Relaxed structures: TaWSi4

One point defect at a time was put into TaWSi4: Ta-on-Si antisite (next to 5 Si, 2 Ta and 3 W); W vacancy. The perfect cell has 36 atoms. Its lattice was held, and the atoms relaxed.

A neutral Ta-on-Si antisite (next to 5 Si, 2 Ta and 3 W) in TaWSi4 (Cmmm), 36-atom cell, relaxed in PBEsol (GPAW):
{"group": "Imm2", "cell": {"a": 9.15, "b": 13.721, "c": 7.978}, "sites": [["Si", "2a", 0, 0, 0.5818], ["Si", "2a", 0, 0, 0.9174], ["Si", "2b", 0, 0.5, 0.416], ["Si", "4c", 0.2434, 0, 0.4134], ["Si", "4c", 0.2492, 0.5, 0.5834], ["Si", "4d", 0, 0.1658, 0.0835], ["Si", "4d", 0, 0.1662, 0.4174], ["Si", "4d", 0, 0.3287, 0.9131], ["Si", "4d", 0, 0.3326, 0.5836], ["Si", "8e", 0.2485, 0.3341, 0.0829], ["Si", "8e", 0.2493, 0.1667, 0.919], ["Ta", "2b", 0, 0.5, 0.0795], ["Ta", "4c", 0.2459, 0, 0.7537], ["Ta", "8e", 0.2491, 0.1676, 0.2502], ["W", "2a", 0, 0, 0.2502], ["W", "2b", 0, 0.5, 0.7418], ["W", "4d", 0, 0.166, 0.7504], ["W", "4d", 0, 0.3305, 0.2541]]}

A neutral W vacancy in TaWSi4 (Cmmm), 36-atom cell, relaxed in PBEsol (GPAW):
{"group": "Immm", "cell": {"a": 7.978, "b": 9.15, "c": 13.721}, "sites": [["Si", "4e", 0.1683, 0.5, 0.5], ["Si", "4f", 0.1619, 0, 0.5], ["Si", "8m", 0.1618, 0.5, 0.1613], ["Si", "8m", 0.1686, 0, 0.1677], ["Si", "8n", 0.1625, 0.2582, 0], ["Si", "16o", 0.1676, 0.2517, 0.3325], ["Ta", "4h", 0, 0.2489, 0.5], ["Ta", "8l", 0, 0.2483, 0.167], ["W", "2a", 0, 0, 0], ["W", "4i", 0, 0, 0.3346], ["W", "4j", 0, 0.5, 0.3343]]}
